Relaxed structures: K2AlF6

Films of K2AlF6 were cut with (10-10) or (11-20) faces. Each has the bulk's composition, and bare surfaces. Indices refer to the conventional cell of the ordered crystal (P-3m1). The in-plane lattice was held at the bulk's, and all atoms relaxed.

K2AlF6 (P-3m1), relaxed in r2SCAN+D3(BJ)-ATM:
{"group": "P-3m1", "cell": {"a": 5.567, "c": 4.52}, "sites": [["Al", "1a", 0, 0, 0], ["F", "6i", 0.1545, 0.309, 0.7773], ["K", "2d", "1/3", "2/3", 0.2993]]}

The (10-10) surface of K2AlF6 (P-3m1), 9.7 Å film, relaxed in r2SCAN:
18
Lattice="5.5899 0 0 0 4.5543 0 0 0 21.0902" pbc="T T F"
F 2.795 1.081 6.669
K 0 1.427 6.711
F 1.468 3.597 7.302
F 4.122 3.597 7.302
Al 2.795 4.523 8.077
F 1.509 0.948 8.9
F 4.081 0.948 8.9
F 2.795 3.443 9.52
K 0 3.214 9.777
K 2.795 1.341 11.313
F 0 1.111 11.57
F 1.286 3.606 12.19
F 4.304 3.606 12.19
Al 0 0.031 13.014
F 1.327 0.958 13.788
F 4.262 0.958 13.788
K 2.795 3.127 14.379
F 0 3.473 14.421

The (10-10) surface of K2AlF6 (P-3m1), 9.7 Å film, relaxed in PBEsol:
18
Lattice="5.605 0 0 0 4.5988 0 0 0 21.0902" pbc="T T F"
F 2.803 1.043 6.647
K 0 1.425 6.726
F 1.467 3.603 7.293
F 4.138 3.603 7.293
Al 2.803 4.533 8.064
F 1.514 0.921 8.891
F 4.091 0.921 8.891
F 2.803 3.453 9.516
K 0 3.257 9.794
K 2.803 1.342 11.296
F 0 1.146 11.574
F 1.289 3.677 12.199
F 4.316 3.677 12.199
Al 0 0.065 13.026
F 1.336 0.996 13.797
F 4.269 0.996 13.797
K 2.803 3.174 14.364
F 0 3.555 14.443

The (10-10) surface of K2AlF6 (P-3m1), 9.7 Å film, relaxed in r2SCAN+D3(BJ)-ATM:
18
Lattice="5.567 0 0 0 4.5203 0 0 0 21.0902" pbc="T T F"
F 2.784 1.094 6.676
K 0 1.418 6.711
F 1.457 3.575 7.304
F 4.11 3.575 7.304
Al 2.784 4.499 8.083
F 1.496 0.954 8.907
F 4.071 0.954 8.907
F 2.784 3.416 9.524
K 0 3.191 9.776
K 2.784 1.329 11.314
F 0 1.104 11.566
F 1.287 3.567 12.183
F 4.28 3.567 12.183
Al 0 0.021 13.007
F 1.326 0.945 13.786
F 4.241 0.945 13.786
K 2.784 3.102 14.379
F 0 3.426 14.414

The (11-20) surface of K2AlF6 (P-3m1), 11.2 Å film, relaxed in r2SCAN:
36
Lattice="4.5543 0 0 0 9.682 0 0 0 23.9963" pbc="T T F"
F 3.421 4.214 6.636
F 1.133 5.468 6.636
F 0.79 3.232 7.875
Al 0 4.841 7.865
F 3.764 6.45 7.875
K 3.053 1.872 7.952
K 1.502 7.81 7.952
F 1.032 0.668 9.148
F 3.523 9.014 9.148
F 3.469 4.23 9.185
F 1.086 5.452 9.185
Al 0 0 10.473
F 3.624 1.543 10.511
F 0.931 8.139 10.511
K 1.326 3.248 10.72
K 3.228 6.434 10.72
F 1.046 0.708 11.762
F 3.508 8.974 11.762
F 3.508 4.133 12.235
F 1.046 5.549 12.235
K 3.228 1.593 13.276
K 1.326 8.089 13.276
F 0.931 3.298 13.485
Al 0 4.841 13.523
F 3.624 6.384 13.485
F 1.086 0.611 14.812
F 3.523 4.173 14.848
F 1.032 5.509 14.848
F 3.469 9.071 14.812
K 1.502 2.969 16.044
K 3.053 6.713 16.044
Al 0 0 16.132
F 3.764 1.609 16.122
F 0.79 8.073 16.122
F 1.133 0.627 17.361
F 3.421 9.055 17.361

The (11-20) surface of K2AlF6 (P-3m1), 11.2 Å film, relaxed in PBEsol:
36
Lattice="4.5988 0 0 0 9.7082 0 0 0 23.9963" pbc="T T F"
F 3.463 4.223 6.631
F 1.136 5.486 6.631
F 0.783 3.231 7.88
Al 0 4.854 7.861
F 3.816 6.477 7.88
K 3.061 1.907 7.953
K 1.538 7.801 7.953
F 1.046 0.648 9.116
F 3.553 9.06 9.116
F 3.503 4.253 9.189
F 1.096 5.455 9.189
Al 0 0 10.448
F 3.681 1.558 10.492
F 0.918 8.15 10.492
K 1.323 3.269 10.739
K 3.276 6.44 10.739
F 1.057 0.705 11.74
F 3.542 9.003 11.74
F 3.542 4.149 12.256
F 1.057 5.559 12.256
K 3.276 1.586 13.257
K 1.323 8.123 13.257
F 0.918 3.296 13.504
Al 0 4.854 13.549
F 3.681 6.412 13.504
F 1.096 0.601 14.807
F 3.503 9.107 14.807
F 3.553 4.206 14.88
F 1.046 5.502 14.88
K 1.538 2.947 16.043
K 3.061 6.761 16.043
Al 0 0 16.135
F 3.816 1.623 16.117
F 0.783 8.085 16.117
F 1.136 0.631 17.365
F 3.463 9.077 17.365

The (11-20) surface of K2AlF6 (P-3m1), 11.2 Å film, relaxed in r2SCAN+D3(BJ)-ATM:
36
Lattice="4.5203 0 0 0 9.6424 0 0 0 23.9963" pbc="T T F"
F 3.387 4.192 6.637
F 1.133 5.451 6.637
F 0.791 3.213 7.871
Al 0 4.821 7.866
F 3.729 6.429 7.871
K 3.04 1.85 7.96
K 1.481 7.792 7.96
F 1.025 0.675 9.16
F 3.439 4.206 9.187
F 1.081 5.436 9.187
F 3.495 8.967 9.16
Al 0 0 10.487
F 3.584 1.538 10.523
F 0.936 8.104 10.523
K 1.316 3.233 10.717
K 3.204 6.41 10.717
F 1.041 0.712 11.775
F 3.479 8.93 11.775
F 3.479 4.109 12.221
F 1.041 5.533 12.221
K 3.204 1.589 13.279
K 1.316 8.054 13.279
F 0.936 3.283 13.474
Al 0 4.821 13.51
F 3.584 6.359 13.474
F 1.081 0.615 14.809
F 3.495 4.146 14.836
F 1.025 5.497 14.836
F 3.439 9.028 14.809
K 1.481 2.971 16.036
K 3.04 6.671 16.036
Al 0 0 16.13
F 3.729 1.608 16.125
F 0.791 8.035 16.125
F 1.133 0.63 17.36
F 3.387 9.013 17.36
